Relaxed structures from a DFT study of Hf on Ba's site in BaTiO3 (R3m)

They can include metastable forms and reference structures, such as a clean host or a free molecule. Learned potentials proposed many of the starting structures, and made any amorphous part.

A periodic cell (11 Ba, 1 Hf, 36 O and 12 Ti atoms, charge +2), relaxed in r2SCAN:
60
Lattice="-5.6797 6.5584 -4.6628 2.8399 8.198 4.6628 5.6797 6.5584 -4.6628" pbc="T T T"
O 0.01 14.532 -7.193
O -1.389 12.244 -7.101
O 1.401 12.408 -7.052
O 2.779 9.866 -6.995
O -2.882 9.798 -6.91
Ba 0.035 9.867 -6.947
Ti -2.716 8.278 -5.802
Ti 2.981 8.126 -5.743
Ti 0.024 13.133 -5.63
O 4.167 8.998 -4.678
O -1.413 13.916 -4.663
O 1.362 13.955 -4.662
Ba 0.019 6.561 -4.616
O 2.799 6.552 -4.632
O -4.429 8.717 -4.609
O -1.501 9.035 -4.594
O 1.362 9.031 -4.595
Ba -2.792 11.485 -4.626
O 0.009 11.497 -4.649
Ba 2.876 11.501 -4.607
O 4.214 13.949 -4.572
Ba 0.017 16.413 -4.599
O -2.993 6.614 -4.511
O 2.842 16.417 -4.521
Hf -4.96 6.719 -4.087
Ti 2.99 4.973 -3.524
Ti 2.968 14.851 -3.47
Ti -2.67 4.863 -3.356
Ti 0.15 9.803 -3.437
Ti 5.715 9.887 -3.446
Ba 0.067 3.258 -2.269
O -1.438 5.709 -2.293
O 1.402 5.763 -2.266
O -0.008 8.204 -2.288
Ba 2.907 8.187 -2.282
O 1.386 10.62 -2.309
O 4.261 10.587 -2.281
O 7.04 10.552 -2.348
O 2.819 13.038 -2.254
Ba 0.031 13.141 -2.25
Ba 5.684 13.127 -2.305
O 4.217 15.55 -2.282
Ba -2.712 8.309 -2.179
O -1.504 15.458 -2.238
O 1.364 15.566 -2.207
O -1.467 10.783 -2.148
Ti -2.791 11.679 -1.153
Ti 0.146 6.569 -1.143
Ti 2.934 11.531 -1.143
O 0.024 4.835 0.041
O 1.356 7.35 0.007
Ba 0.041 9.848 0.03
O 1.334 12.307 0.047
O 4.175 12.262 0.021
O 6.961 12.25 -0.003
O -1.726 12.737 0.033
O 2.825 9.776 0.098
Ti 2.88 8.278 1.279
O 2.727 6.513 2.286
O 1.379 9.021 2.369

A periodic cell (11 Ba, 1 Hf, 36 O and 12 Ti atoms, charge +2), relaxed in r2SCAN:
60
Lattice="-5.6797 6.5584 -4.6628 2.8399 8.198 4.6628 5.6797 6.5584 -4.6628" pbc="T T T"
O -1.306 12.275 -7.231
O -0.005 14.557 -7.14
O 2.757 9.856 -6.987
O 1.402 12.405 -7.008
O -2.89 9.813 -6.886
Ba 0.009 9.835 -6.941
Ti 2.946 8.123 -5.755
Ti -2.766 8.254 -5.796
Ti -0.005 13.124 -5.611
O 4.128 8.978 -4.665
O -0.046 11.482 -4.656
Ba -0.005 6.554 -4.62
O -1.559 9.011 -4.577
O 1.321 9.023 -4.594
Ba -2.825 11.477 -4.611
Ba 2.845 11.49 -4.609
O 1.323 13.937 -4.624
O 4.18 13.934 -4.576
Ba -0.016 16.403 -4.593
O -3.072 6.577 -4.517
O 2.796 16.392 -4.52
Hf -5.049 6.681 -4
Ti 2.933 14.828 -3.469
Ti -2.697 4.861 -3.359
Ti 0.107 9.796 -3.439
Ti 5.691 9.876 -3.448
O 7.022 10.557 -2.362
Ba 0.046 3.244 -2.279
O -1.449 5.699 -2.308
O 1.408 5.759 -2.26
O -0.039 8.195 -2.284
Ba 2.872 8.178 -2.29
O 1.346 10.613 -2.322
O 4.235 10.583 -2.283
O 2.785 13.027 -2.251
Ba 5.649 13.122 -2.314
O 4.188 15.536 -2.287
Ba -2.751 8.291 -2.18
Ba -0.011 13.137 -2.234
O 1.331 15.557 -2.186
O -1.501 10.774 -2.137
Ti 0.124 6.564 -1.156
Ti -2.828 11.673 -1.151
Ti 2.907 11.514 -1.14
O -0.004 4.818 0.029
O 1.32 7.338 0.01
O 4.22 7.331 -0.017
Ba 0.003 9.841 0.039
O 6.906 12.225 -0.023
O 1.298 12.297 0.043
O 4.14 12.252 0.025
O 5.601 14.731 0.014
O 1.18 2.117 0.054
O 2.78 9.769 0.068
O -1.789 12.705 0.073
Ti 5.805 13.163 1.117
Ti 2.847 8.276 1.272
O 2.709 6.523 2.3
O 4.174 8.924 2.347
O 1.359 9.02 2.369

A periodic cell (11 Ba, 1 Hf, 36 O and 12 Ti atoms, charge +2), relaxed in r2SCAN:
60
Lattice="-5.6797 6.5584 -4.6628 2.8399 8.198 4.6628 5.6797 6.5584 -4.6628" pbc="T T T"
Ba -0.092 9.856 -6.975
O 2.879 9.814 -6.921
O 1.436 12.27 -6.93
O -1.395 12.363 -6.894
O 0.061 14.737 -6.868
O 1.445 17.309 -6.863
Ti -0.012 13.13 -5.968
Ti -2.951 8.06 -5.719
O 4.587 8.642 -4.669
O -1.353 9.029 -4.575
O 1.499 9.002 -4.61
O 0.026 11.434 -4.571
Ba 2.833 11.481 -4.642
O 1.441 13.956 -4.583
O 4.211 13.984 -4.585
O 2.785 16.513 -4.6
O -2.784 6.559 -4.547
O -4.105 9.099 -4.508
O -1.429 13.972 -4.542
Ti 5.68 9.767 -3.576
Ti -2.966 4.931 -3.498
Ti -0.096 9.901 -3.528
Ti 2.769 14.662 -3.515
O 1.424 5.768 -2.355
Ba 2.858 8.191 -2.369
O 4.247 10.569 -2.368
Ba 5.554 13.01 -2.407
Ba -0.017 3.269 -2.318
O -1.383 5.754 -2.251
Ba -2.851 8.199 -2.279
O -1.439 10.705 -2.285
Ba -0.061 13.128 -2.3
O 2.809 13.129 -2.303
O 1.269 15.588 -2.257
O 4.213 15.616 -2.255
O 0.005 8.165 -2.243
O 1.439 10.659 -2.248
Ti -0.036 6.571 -1.282
Ti 2.723 11.451 -1.175
Ti 5.486 16.434 -1.216
Ti -2.885 11.423 -1.138
Hf 7.898 14.675 -0.631
O 5.89 14.777 -0.05
O -0.012 4.803 0.038
Ba 2.823 4.913 -0.006
O 1.444 7.345 0.043
Ba -0.045 9.83 0.021
Ba 5.643 9.827 0.012
O 1.482 12.283 0.021
O 4.367 12.335 0.002
O 7.296 12.676 0.027
Ba 2.807 14.745 -0.005
O 2.847 9.826 0.085
O -1.336 12.333 0.074
Ti 2.793 8.144 1.012
Ti 5.602 13.05 1.193
O 5.678 11.534 2.286
O 1.373 8.902 2.403
O 2.784 6.743 2.524
O 4.018 8.995 2.78

A periodic cell (25 Ba, 1 Hf, 78 O and 26 Ti atoms, charge +2), relaxed in r2SCAN:
130
Lattice="-2.8399 11.4772 -4.6628 -8.5196 -1.6396 -9.3255 -5.6797 6.5584 9.3255" pbc="T T T"
O -9.956 9.115 -11.733
O -9.935 4.097 -11.573
Ti -11.328 9.865 -10.301
O -8.471 3.237 -9.276
O -11.329 8.211 -9.306
O -12.717 10.658 -9.333
O -9.96 10.655 -9.33
O -9.954 5.749 -9.226
Ba -8.471 8.216 -9.241
O -7.124 10.668 -9.216
O -14.148 13.1 -9.213
Ti -8.49 1.688 -8.051
Ti -11.249 6.521 -8.13
Ti -8.383 11.552 -8.122
O -8.466 -0.215 -7.187
O -9.841 2.354 -6.954
O -7.102 2.357 -6.989
O -11.316 4.892 -6.915
Ba -8.479 4.917 -6.922
O -5.701 4.876 -6.891
O -12.807 7.415 -6.865
O -9.993 7.356 -6.949
O -7.141 7.38 -6.892
Ba -11.319 9.848 -6.946
O -8.551 9.802 -6.902
Ba -5.666 9.882 -6.941
O -12.734 12.293 -6.891
O -9.968 12.303 -6.882
Ti -11.317 13.137 -5.892
Ti -11.442 3.33 -5.751
Ti -5.536 3.362 -5.773
Ti -8.404 8.252 -5.807
O -4.34 8.987 -4.654
O -5.684 1.629 -4.552
Ba -8.485 1.674 -4.605
O -9.887 4.1 -4.567
O -7.115 4.105 -4.558
O -4.274 4.114 -4.6
Ba -11.334 6.563 -4.6
Ba -5.648 6.577 -4.603
O -12.774 9.037 -4.554
O -7.151 9.004 -4.614
Ba -14.169 11.5 -4.604
Ba -8.491 11.491 -4.623
O -5.709 11.451 -4.593
O -12.833 13.97 -4.574
O -15.869 14.294 -4.629
O -8.525 6.524 -4.55
O -9.987 9.024 -4.535
O -11.353 11.444 -4.524
O -9.907 13.943 -4.539
Ti -8.483 4.935 -3.536
Ti -2.702 5.018 -3.456
Ti -11.311 9.864 -3.532
Ti -5.548 9.957 -3.503
Ti -14.007 14.71 -3.34
O -4.203 10.629 -2.401
O -4.304 0.795 -2.283
Ba -5.64 3.32 -2.281
Ba -8.457 8.206 -2.288
Ba -2.8 8.227 -2.275
O -14.226 13.15 -2.283
Ba -11.283 13.115 -2.266
Ba -5.642 13.127 -2.278
O -12.786 15.56 -2.264
O -8.505 3.25 -2.21
O -2.841 3.245 -2.228
Ba -11.341 3.325 -2.245
O -12.848 5.623 -2.176
O -9.975 5.732 -2.203
O -7.066 5.756 -2.209
O -4.26 5.763 -2.219
Ba -14.167 8.196 -2.249
O -11.4 8.167 -2.188
O -5.658 8.187 -2.235
O -12.794 10.693 -2.218
O -9.892 10.654 -2.209
O -7.078 10.667 -2.218
O -8.489 13.067 -2.199
Ti -5.603 6.626 -1.211
Ti -8.471 11.476 -1.212
Ti -2.747 1.732 -1.07
Ti -11.233 6.642 -1.131
Ti -14.062 11.433 -1.08
O -1.453 2.435 0.027
Ba -8.46 4.953 0.047
Ba -8.503 14.771 0.045
O -4.257 2.446 0.089
O -5.65 4.869 0.145
Ba -2.815 4.941 0.065
O -12.899 7.056 0.068
O -9.992 7.369 0.085
O -7.126 7.407 0.126
O -4.262 7.397 0.091
O -8.489 9.821 0.128
Ba -11.288 9.859 0.089
Ba -5.625 9.862 0.054
O -12.808 12.285 0.052
O -9.958 12.299 0.12
O -7.035 12.325 0.146
O -11.366 14.711 0.105
O -11.493 4.941 0.169
Hf -13.46 5.093 0.566
Ti -5.654 3.301 1.119
Ti -8.375 8.287 1.207
Ti -11.239 13.178 1.191
Ti -5.751 13.221 1.227
O -8.578 16.341 2.323
O -4.191 4.093 2.442
O -8.497 6.528 2.443
Ba -5.626 6.593 2.392
O -7.095 9.025 2.423
Ba -8.476 11.535 2.412
O -9.956 13.919 2.399
O -7.046 13.981 2.438
O -7.101 4.103 2.45
Ba -11.216 6.642 2.485
O -9.941 9.053 2.456
O -5.644 11.458 2.458
Ti -8.358 5 3.539
Ti -5.577 9.892 3.506
Ti -8.547 14.958 3.559
O -7.112 5.723 4.718
O -4.184 5.705 4.713
Ba -8.455 8.255 4.738
O -5.647 8.154 4.802
O -7.113 10.686 4.783
O -8.473 13.137 4.79
Ti -5.691 6.673 6.014
O -7.112 7.365 7.056

A periodic cell (26 Ba, 78 O and 26 Ti atoms), relaxed in r2SCAN:
130
Lattice="-2.8399 11.4772 -4.6628 -8.5196 -1.6396 -9.3255 -5.6797 6.5584 9.3255" pbc="T T T"
O -9.984 9.018 -11.576
Ti -11.264 9.892 -10.492
Ba -8.489 -1.617 -9.292
Ba -8.493 8.213 -9.292
O -9.99 10.629 -9.287
O -8.551 3.231 -9.24
O -9.988 5.733 -9.248
O -11.39 8.156 -9.249
O -12.822 10.663 -9.234
O -7.147 10.659 -9.243
O -14.205 13.084 -9.223
Ti -8.419 1.699 -8.161
Ti -11.278 6.595 -8.189
Ti -8.419 11.532 -8.162
O -7.146 2.436 -6.951
Ba -8.498 4.935 -6.967
O -9.987 7.353 -6.954
Ba -11.341 9.841 -6.985
Ba -5.647 9.857 -6.963
O -8.553 -0.043 -6.913
O -9.98 2.464 -6.906
O -11.376 4.888 -6.909
O -5.706 4.878 -6.911
O -7.148 7.379 -6.915
O -8.55 9.795 -6.919
O -12.771 12.302 -6.897
O -9.986 12.302 -6.901
Ti -11.322 3.299 -5.894
Ti -11.346 13.125 -5.901
Ti -5.581 3.336 -5.831
Ti -8.428 8.248 -5.843
Ba -11.333 6.565 -4.655
O -5.71 1.596 -4.584
Ba -8.503 1.651 -4.645
O -9.947 4.097 -4.58
O -7.143 4.102 -4.578
O -4.305 4.073 -4.619
O -8.54 6.521 -4.58
Ba -5.656 6.574 -4.634
O -12.776 9.021 -4.573
O -9.986 9.024 -4.572
O -7.147 8.994 -4.627
O -4.306 9.02 -4.583
O -11.366 11.444 -4.558
O -5.712 11.438 -4.586
Ba -14.181 11.498 -4.639
Ba -8.508 11.482 -4.65
O -15.658 13.918 -4.612
O -12.818 13.946 -4.566
O -9.929 13.942 -4.565
Ti -11.352 9.849 -3.574
Ti -8.468 4.944 -3.548
Ti -2.744 4.974 -3.498
Ti -5.586 9.892 -3.504
Ti -14.108 14.818 -3.505
O -4.314 0.79 -2.295
Ba -11.334 3.296 -2.314
Ba -5.666 3.292 -2.313
O -12.798 5.734 -2.261
O -7.121 5.729 -2.264
O -1.465 5.711 -2.286
Ba -14.179 8.216 -2.302
Ba -8.499 8.202 -2.324
O -5.705 8.162 -2.255
Ba -2.816 8.215 -2.301
O -4.309 10.633 -2.296
Ba -11.337 13.132 -2.308
Ba -5.669 13.125 -2.316
O -12.814 15.56 -2.277
O -8.53 3.245 -2.234
O -2.872 3.236 -2.247
O -4.306 5.74 -2.249
O -9.984 5.753 -2.232
O -11.37 8.164 -2.23
O -12.818 10.658 -2.242
O -9.928 10.663 -2.236
O -7.142 10.661 -2.242
O -14.224 13.072 -2.244
O -8.525 13.086 -2.227
Ti -2.739 1.696 -1.16
Ti -11.302 6.597 -1.209
Ti -5.616 6.592 -1.206
Ti -14.104 11.536 -1.171
Ti -8.512 11.482 -1.24
O -1.47 2.432 0.043
Ba -8.495 4.931 0.012
Ba -2.828 4.929 0.021
Ba -5.661 9.842 0.006
Ba -11.338 9.857 0.028
O -12.826 12.27 0.044
Ba -8.499 14.771 0.02
O -4.303 2.463 0.092
O -11.375 4.882 0.094
O -5.693 4.882 0.096
O -12.823 7.382 0.089
O -9.951 7.376 0.078
O -7.147 7.39 0.097
O -4.298 7.359 0.053
O -8.527 9.805 0.102
O -9.978 12.303 0.093
O -7.088 12.304 0.098
O -11.383 14.718 0.085
Ti -5.66 3.287 1.096
Ti -8.48 8.224 1.114
Ti -5.67 13.131 1.089
Ti -11.259 13.176 1.166
Ba -5.658 6.565 2.34
O -7.142 4.111 2.43
O -4.252 4.107 2.429
O -8.535 6.523 2.428
Ba -11.335 6.578 2.363
O -9.981 9.022 2.42
O -7.106 9.019 2.414
O -4.312 9.027 2.429
O -5.687 11.442 2.438
Ba -8.499 11.498 2.358
O -9.984 13.915 2.377
O -7.137 13.945 2.425
O -8.537 16.357 2.425
Ti -5.659 9.857 3.427
Ti -8.433 4.97 3.484
Ti -8.421 14.82 3.497
O -7.126 5.728 4.727
Ba -8.492 8.218 4.695
O -8.545 13.075 4.749
O -4.303 5.755 4.765
O -5.692 8.162 4.765
O -7.141 10.662 4.755
Ti -5.606 6.607 5.802
O -7.146 7.382 7.085

A periodic cell (11 Ba, 1 Hf, 36 O and 12 Ti atoms, charge +2), relaxed in r2SCAN:
60
Lattice="-5.6797 6.5584 -4.6628 2.8399 8.198 4.6628 5.6797 6.5584 -4.6628" pbc="T T T"
O -2.789 9.879 -7.021
Ba -0.014 9.876 -7.001
O 2.919 9.798 -6.91
O 1.474 12.303 -6.926
O -1.342 12.365 -6.918
O 0.104 14.778 -6.877
O 1.482 17.304 -6.869
Ti 0.075 13.121 -6.008
O 4.639 8.626 -4.667
Ba -2.794 11.494 -4.665
Ba 2.883 11.474 -4.669
Ba 0.021 16.388 -4.654
O -2.732 6.578 -4.571
O -1.3 9.034 -4.595
O 1.543 9.004 -4.599
O 0.071 11.442 -4.587
O 1.498 13.962 -4.596
O 4.275 13.974 -4.6
O 2.845 16.494 -4.605
O 1.647 19.212 -4.647
O -4.061 9.115 -4.522
O -1.389 13.99 -4.538
Ti 5.8 9.718 -3.621
Ti -0.038 9.903 -3.553
Ti 2.816 14.672 -3.524
Ba 2.913 8.176 -2.371
Ba 5.61 13.008 -2.414
O 1.483 5.757 -2.342
Ba -2.786 8.199 -2.309
O 4.205 10.627 -2.284
O -1.397 10.706 -2.292
Ba -0.003 13.119 -2.325
O 2.849 13.137 -2.299
O 1.337 15.589 -2.276
O 4.266 15.608 -2.264
O -1.334 5.764 -2.241
O 0.057 8.164 -2.242
O 1.461 10.668 -2.244
O -1.58 15.575 -1.918
Ti -0.006 6.594 -1.262
Ti -2.835 11.42 -1.151
Ti 2.838 11.412 -1.244
Ti 5.536 16.437 -1.226
Ti -0.025 16.271 -1.112
Hf 7.933 14.651 -0.605
O 1.49 7.347 0.05
Ba 0.019 9.839 0.011
O 4.397 12.334 0.019
Ba 2.874 14.744 -0.002
O 5.932 14.759 -0.043
O 0.015 4.782 0.063
O 2.868 9.839 0.093
O -1.31 12.34 0.063
O 1.455 12.334 0.077
Ti 2.848 8.153 1.016
Ti 0.006 13.113 1.069
Ti 5.639 13.058 1.203
Ba 2.859 11.475 2.326
O 1.42 8.894 2.425
O 2.837 6.747 2.538

A periodic cell (25 Ba, 1 Hf, 78 O and 26 Ti atoms, charge +2), relaxed in r2SCAN:
130
Lattice="-2.8399 11.4772 -4.6628 -8.5196 -1.6396 -9.3255 -5.6797 6.5584 9.3255" pbc="T T T"
O -9.934 4.126 -11.574
O -9.916 9.03 -11.566
Ti -11.324 9.858 -10.649
Ba -8.523 8.194 -9.335
O -8.558 3.154 -9.244
O -9.953 5.741 -9.234
O -11.345 8.164 -9.235
O -12.803 10.702 -9.228
O -9.903 10.678 -9.231
O -7.111 10.679 -9.243
O -14.207 13.109 -9.239
Ti -8.439 1.542 -8.265
Ti -11.353 6.565 -8.269
Ti -8.556 11.489 -8.252
Ba -5.795 9.773 -7.052
Ba -8.525 4.882 -7.019
Ba -11.363 9.847 -7.01
O -8.464 0.014 -6.867
O -9.999 2.431 -6.946
O -7.064 2.491 -6.888
O -11.371 4.879 -6.902
O -5.66 4.907 -6.909
O -9.937 7.381 -6.899
O -7.147 7.368 -6.914
O -8.538 9.8 -6.895
O -12.77 12.331 -6.906
O -9.971 12.322 -6.911
Ti -11.343 3.25 -5.94
Ti -5.673 3.276 -5.929
Ti -8.562 8.166 -5.926
Ti -11.398 13.129 -5.916
Hf -3.438 11.377 -5.252
Ba -8.518 1.652 -4.668
Ba -5.712 6.539 -4.667
Ba -11.364 6.559 -4.676
Ba -14.196 11.508 -4.665
Ba -8.558 11.468 -4.659
O -5.47 11.495 -4.661
O -5.671 1.629 -4.564
O -9.913 4.109 -4.599
O -7.129 4.141 -4.567
O -4.224 4.141 -4.553
O -8.534 6.552 -4.568
O -12.763 9.044 -4.584
O -9.962 9.03 -4.561
O -6.988 9.065 -4.594
O -4.091 9.405 -4.594
O -11.357 11.456 -4.578
O -15.57 13.998 -4.591
O -12.776 13.959 -4.576
Ti -8.551 4.905 -3.601
Ti -2.838 4.928 -3.571
Ti -11.393 9.829 -3.593
Ti -14.24 14.816 -3.609
Ti -5.724 9.814 -3.475
Ba -11.386 3.297 -2.311
Ba -5.722 3.301 -2.336
O -10.073 5.735 -2.254
O -11.426 8.12 -2.251
Ba -14.213 8.203 -2.325
Ba -8.557 8.184 -2.333
O -5.62 8.236 -2.328
Ba -2.822 8.25 -2.342
O -12.803 10.659 -2.25
O -7.063 10.694 -2.317
Ba -11.383 13.12 -2.348
O -8.505 13.098 -2.252
Ba -5.649 13.113 -2.34
O -4.253 0.845 -2.224
O -8.524 3.28 -2.249
O -2.807 3.257 -2.234
O -7.076 5.798 -2.23
O -4.291 5.771 -2.239
O -9.89 10.675 -2.234
O -4.214 10.732 -2.233
O -14.197 13.07 -2.23
O -12.722 15.593 -2.223
O -13.024 5.696 -1.856
Ti -14.211 11.484 -1.274
Ti -2.998 1.7 -1.193
Ti -11.424 6.546 -1.181
Ti -5.67 6.532 -1.235
Ti -8.544 11.51 -1.239
O -1.119 2.1 0.012
Ba -8.535 4.932 -0.018
Ba -2.833 4.948 0.005
Ba -11.353 9.84 -0.018
Ba -5.661 9.86 -0.003
Ba -8.522 14.751 0.012
O -7.023 2.488 0.091
O -4.184 2.458 0.079
O -11.292 4.919 0.126
O -5.661 4.912 0.07
O -9.879 7.403 0.078
O -7.088 7.422 0.075
O -4.233 7.399 0.072
O -8.489 9.827 0.071
O -12.747 12.283 0.089
O -9.934 12.313 0.08
O -7.07 12.321 0.077
O -11.354 14.704 0.082
O -12.653 7.452 0.171
Ti -8.502 8.217 1.056
Ti -11.384 13.096 1.071
Ti -5.66 13.127 1.052
Ti -5.752 3.334 1.151
Ba -11.331 6.56 2.342
Ba -5.671 6.582 2.32
Ba -8.518 11.49 2.325
O -7.083 4.098 2.385
O -4.255 4.117 2.426
O -8.492 6.526 2.421
O -9.948 9.042 2.422
O -7.078 9.046 2.435
O -4.302 9.046 2.423
O -5.696 11.477 2.423
O -7.173 14.033 2.423
O -9.933 14.025 2.465
O -8.597 16.553 2.575
Ti -8.547 4.941 3.413
Ti -5.683 9.865 3.392
Ti -8.526 14.725 3.477
O -7.071 5.73 4.743
Ba -8.529 8.211 4.661
O -4.286 5.771 4.819
O -5.688 8.185 4.804
O -7.143 10.721 4.756
O -8.559 13.185 4.755
Ti -5.71 6.547 5.7
O -7.145 7.251 7.122

A periodic cell (11 Ba, 1 Hf, 36 O and 12 Ti atoms, charge +2), relaxed in r2SCAN:
60
Lattice="-5.6797 6.5584 -4.6628 2.8399 8.198 4.6628 5.6797 6.5584 -4.6628" pbc="T T T"
Ba 0.04 9.854 -6.975
O 2.81 9.885 -6.997
O 1.338 12.381 -7.014
O -2.879 9.817 -6.903
O -1.446 12.308 -6.906
O 1.48 17.251 -6.915
Ti -0.022 13.123 -6.001
Ti -2.696 8.264 -5.843
Ba 0.01 6.548 -4.651
Ba 2.86 11.477 -4.666
O 2.812 6.559 -4.588
O -1.475 8.99 -4.588
O 1.369 9.024 -4.571
O 4.204 9.043 -4.577
O 0.01 11.419 -4.594
Ba -2.826 11.471 -4.629
O 1.485 13.98 -4.589
O 4.248 13.953 -4.573
Ba 0.024 16.382 -4.637
O 2.887 16.46 -4.587
O -1.462 13.937 -4.535
Ti 5.638 9.744 -3.608
Ti 0.096 9.869 -3.529
Ti 2.887 14.684 -3.543
Ti -2.732 4.835 -3.426
Ba 0.11 13.065 -2.398
Ba 0.028 3.254 -2.307
O -1.455 5.752 -2.312
Ba -2.839 8.187 -2.316
Ba 2.85 8.19 -2.32
O 1.435 10.644 -2.269
O 2.867 13.11 -2.267
Ba 5.724 13.078 -2.311
O 1.371 5.762 -2.235
O -0.01 8.158 -2.223
O 5.631 8.213 -2.215
O -1.437 10.732 -2.228
O 4.221 10.675 -2.226
O 1.387 15.603 -2.248
O 4.314 15.592 -2.248
O -1.499 15.473 -2.105
O -2.814 13.303 -2.028
Ti 0.052 6.567 -1.215
Ti -2.832 11.37 -1.175
Ti 2.913 11.47 -1.202
Ti 5.73 16.247 -1.148
Hf -2.162 14.481 -0.46
Ba 0.029 9.828 0.024
O -1.539 12.583 0.04
O -0.209 14.752 -0.012
O 1.264 2.271 0.078
O 0.002 4.84 0.075
O 1.425 7.362 0.11
O 2.85 9.819 0.117
O 1.356 12.332 0.05
O 4.264 12.309 0.076
O 7.062 12.345 0.107
Ti 2.855 8.188 1.082
Ti 5.738 13.111 1.099
O 1.444 9.036 2.506

A periodic cell (25 Ba, 1 Hf, 78 O and 26 Ti atoms, charge +2), relaxed in r2SCAN:
130
Lattice="-2.8399 11.4772 -4.6628 -8.5196 -1.6396 -9.3255 -5.6797 6.5584 9.3255" pbc="T T T"
O -9.919 4.127 -11.579
O -10.002 9.092 -11.568
Ti -11.395 9.821 -10.623
O -8.513 3.275 -9.299
Ba -8.538 8.195 -9.324
O -7.13 10.66 -9.253
O -9.968 5.76 -9.25
O -11.372 8.182 -9.248
O -12.819 10.669 -9.231
O -9.914 10.692 -9.236
O -14.199 13.084 -9.241
Ti -11.351 6.561 -8.261
Ti -8.527 11.458 -8.268
Ti -8.586 1.481 -8.21
Ba -8.522 4.903 -7.002
Ba -11.348 9.839 -7.007
Ba -5.665 9.833 -6.976
O -8.575 0.029 -6.895
O -9.963 2.49 -6.899
O -7.063 2.451 -6.947
O -11.364 4.898 -6.909
O -5.686 4.895 -6.912
O -9.915 7.395 -6.904
O -7.118 7.394 -6.908
O -8.511 9.819 -6.907
O -12.731 12.296 -6.904
O -9.926 12.311 -6.891
Ti -11.347 3.277 -5.937
Ti -5.698 3.268 -5.934
Ti -8.497 8.204 -5.92
Ti -11.317 13.112 -5.926
Ba -8.509 1.641 -4.662
Ba -11.331 6.56 -4.664
Ba -5.664 6.556 -4.669
Ba -8.516 11.47 -4.661
O -5.667 1.618 -4.566
O -9.904 4.123 -4.579
O -7.109 4.108 -4.588
O -4.212 4.142 -4.563
O -8.506 6.536 -4.573
O -12.787 9.021 -4.586
O -9.983 9.029 -4.563
O -7.076 9.047 -4.57
O -4.3 9.121 -4.598
O -11.371 11.45 -4.566
Ba -14.187 11.464 -4.646
O -9.948 13.948 -4.559
O -12.889 13.998 -4.611
O -15.801 14.293 -4.628
O -5.744 11.509 -4.531
Ti -8.482 4.925 -3.6
Ti -11.337 9.851 -3.577
Ti -5.64 9.864 -3.588
Ti -2.82 4.8 -3.496
Ti -14.163 14.707 -3.457
Ba -11.242 3.22 -2.39
O -14.272 13.188 -2.36
Ba -5.651 3.262 -2.33
O -2.779 3.271 -2.279
O -7.068 5.75 -2.254
Ba -14.183 8.164 -2.311
Ba -8.485 8.218 -2.338
O -5.673 8.172 -2.25
Ba -2.849 8.213 -2.34
Ba -11.371 13.112 -2.331
Ba -5.715 13.108 -2.294
O -12.825 15.619 -2.323
O -4.105 0.836 -2.243
O -8.49 3.245 -2.242
O -12.786 5.626 -2.203
O -9.955 5.746 -2.235
O -4.272 5.753 -2.239
O -11.409 8.157 -2.237
O -12.824 10.695 -2.247
O -9.947 10.656 -2.241
O -7.153 10.678 -2.209
O -4.275 10.673 -2.236
O -8.546 13.091 -2.225
Ti -5.665 6.562 -1.269
Ti -11.212 6.612 -1.185
Ti -14.213 11.337 -1.169
Ti -8.534 11.48 -1.246
Ti -2.788 1.547 -1.124
Hf -13.636 4.739 -0.611
O -11.638 4.949 -0.014
Ba -8.495 4.915 0
Ba -2.855 4.923 0.011
O -13.019 7.157 0.027
Ba -11.367 9.836 0.011
Ba -5.683 9.845 0.005
Ba -8.523 14.74 0.01
O -4.307 2.475 0.087
O -5.695 4.888 0.093
O -10.015 7.344 0.072
O -7.161 7.391 0.086
O -4.249 7.401 0.092
O -8.554 9.793 0.103
O -12.78 12.327 0.068
O -9.988 12.304 0.095
O -7.099 12.316 0.122
O -11.391 14.732 0.067
O -1.517 2.552 0.158
Ti -5.677 3.278 1.079
Ti -11.383 13.12 1.062
Ti -5.671 13.114 1.075
Ti -8.437 8.255 1.158
Ba -11.385 6.557 2.326
Ba -5.669 6.565 2.31
O -7.152 4.124 2.438
O -4.25 4.112 2.417
O -8.535 6.524 2.428
O -9.965 9.024 2.428
O -7.116 9.006 2.396
O -4.302 9.031 2.44
O -5.696 11.442 2.433
Ba -8.528 11.483 2.354
O -9.897 14.015 2.405
O -7.103 14.016 2.451
O -8.455 16.55 2.541
Ti -8.509 4.939 3.428
Ti -5.626 9.877 3.449
Ti -8.512 14.663 3.5
O -4.292 5.745 4.74
Ba -8.535 8.2 4.665
O -7.126 10.689 4.748
O -8.492 13.216 4.726
O -7.106 5.752 4.786
O -5.708 8.17 4.796
Ti -5.647 6.534 5.696
O -6.887 7.323 7.467

A periodic cell (11 Ba, 1 Hf, 36 O and 12 Ti atoms, charge +2), relaxed in r2SCAN:
60
Lattice="-5.6797 6.5584 -4.6628 2.8399 8.198 4.6628 5.6797 6.5584 -4.6628" pbc="T T T"
Hf -0.209 12.482 -8.703
O 1.223 12.398 -7.155
O 2.759 9.916 -7.007
O -1.323 12.259 -7.043
Ba -0.012 9.702 -6.858
O 1.433 17.242 -6.884
Ti -3.044 8.108 -5.746
Ti -0.01 13.085 -5.64
O 4.269 9.172 -4.709
O 0.034 11.519 -4.652
O -1.383 13.931 -4.68
O 1.422 13.955 -4.679
Ba -0.057 6.53 -4.622
O -2.854 6.654 -4.642
O 3.343 6.652 -4.631
O 1.449 8.968 -4.579
O -1.391 9.075 -4.574
Ba 2.812 11.478 -4.643
O 4.287 13.923 -4.632
O 2.872 16.377 -4.537
O 1.534 19.018 -4.535
Ti -2.823 4.875 -3.451
Ti -0.016 9.699 -3.473
Ti 5.591 9.7 -3.538
Ti 2.765 14.824 -3.464
Ti 2.693 4.804 -3.394
O 5.605 8.139 -2.531
O 1.463 5.772 -2.365
Ba -0.048 3.285 -2.336
O 2.828 3.304 -2.332
O -1.483 5.774 -2.29
Ba -2.883 8.204 -2.302
O -0.023 8.248 -2.301
Ba 2.817 8.162 -2.284
O 4.242 10.645 -2.311
O 1.436 10.667 -2.261
Ba -0.055 13.137 -2.264
O 2.827 13.069 -2.28
Ba 5.663 13.104 -2.289
O 1.455 15.522 -2.325
O -1.412 15.59 -2.289
O -1.439 10.73 -2.232
O 4.331 15.53 -2.182
Ti 2.818 11.445 -1.284
Ti -2.864 11.516 -1.272
Ti -0.101 6.542 -1.052
Ti 5.73 16.298 -1.116
O 1.417 2.52 0
Ba 2.823 4.927 0.022
O 0.031 4.994 -0.016
O 1.43 7.421 0.042
Ba -0.045 9.852 0.025
Ba 5.652 9.856 0.028
O 4.307 12.359 0.021
O 2.863 9.835 0.053
O 1.302 12.337 0.051
O -1.62 12.624 0.078
Ti 2.731 8.265 1.179
O 1.426 9.093 2.283
O 2.791 6.578 2.373
